Relaxed structures: NbWO4

Hydrostatic pressure was applied to NbWO4. The atoms and the lattice relaxed at each pressure.

NbWO4 (P21/c), at 2 GPa, relaxed in PBE (VASP):
{"group": "P2_1/c", "cell": {"a": 5.013, "b": 5.052, "c": 5.045, "beta": 91.12}, "sites": [["Nb", "2a", 0, 0, 0], ["O", "4e", 0.1565, 0.653, 0.853], ["O", "4e", 0.3506, 0.1587, 0.8377], ["W", "2d", 0.5, 0, 0.5]]}

NbWO4 (P21/c), at 4 GPa, relaxed in PBE (VASP):
{"group": "P2_1/c", "cell": {"a": 4.999, "b": 5.043, "c": 5.033, "beta": 91.09}, "sites": [["Nb", "2a", 0, 0, 0], ["O", "4e", 0.156, 0.6528, 0.8532], ["O", "4e", 0.3507, 0.1584, 0.8383], ["W", "2d", 0.5, 0, 0.5]]}

NbWO4 (P21/c), at 6 GPa, relaxed in PBE (VASP):
{"group": "P2_1/c", "cell": {"a": 4.985, "b": 5.031, "c": 5.023, "beta": 91.02}, "sites": [["Nb", "2a", 0, 0, 0], ["O", "4e", 0.1556, 0.6525, 0.8531], ["O", "4e", 0.3512, 0.158, 0.8388], ["W", "2d", 0.5, 0, 0.5]]}
